CoTiAl (I4mm)

This crystal was modelled from CoAgAl (I4mm; itself made from Al by substitution) by replacing Ag by Ti.

Method
PBEsol: plane-wave DFT (VASP), gave the structure
MACE-MPA-0: machine-learned potential, relaxed for itself

Computing times, on virtual CPUs of a shared server
Method | k-points | One run
PBEsol (VASP) | 14×14×14 | 55 s on 1 CPU
MACE-MPA-0 | n/a | under 1 s on 1 CPU
One run is the wall time to compute the 3-atom cell from scratch, at fixed geometry with those k-points, plus any analysis of its bands, orbitals and charges, which differs between methods.

The properties listed below are for a state with no moment on Co. The plasma energy is the unscreened one, from the bands' slopes on the Fermi surface, which was sampled on a fine grid of its own, and not on the k-mesh. It is not the plasmon's energy, which is shifted by transitions between bands. Among metals that have been measured, Drude fits to optical data mostly come within 10% of such values for simple and noble metals. They are up to about 40% lower for transition metals and their compounds, and lower still for strongly correlated ones. The mean over directions is a root mean square. The product ρλ of resistivity and mean free path follows from the Fermi surface alone, which was sampled on a fine grid of its own, and not on the k-mesh. It assumes one mean free path λ for all electrons, and gives neither ρ nor λ by itself. The smaller it is, the less resistivity a thin film's or wire's surfaces add. As a guide to real films it is rough: among metals that have been measured, fits to resistivity against thickness match it for some, and are larger for most, at times tenfold. The mean over directions is a harmonic one.

Structure
Tetragonal, I4mm (No. 107), with a = 2.816 Å, c = 10.027 Å
Al 2a (0, 0, 0.6854)
Co 2a (0, 0, 0.3313)
Ti 2a (0, 0, 0.9833)

Properties
Formation energy (eV/atom): PBEsol gives −0.465, MACE-MPA-0 gives −0.438
Volume per atom (Å³): PBEsol gives 13.25, MACE-MPA-0 gives 13.88
Drude plasma energy (mean over directions), in eV: PBEsol gives 3.49
Resistivity times mean free path, ρλ (mean over directions), in 10⁻¹⁶ Ω m²: PBEsol gives 12.3

It has no band gap in PBEsol, and the states at the Fermi level are mainly Ti d and Co d. The force field EAM has no result, as it relaxes the parent to another structure.

Stability
At 0 K, PBEsol finds no imaginary vibration at the zone centre.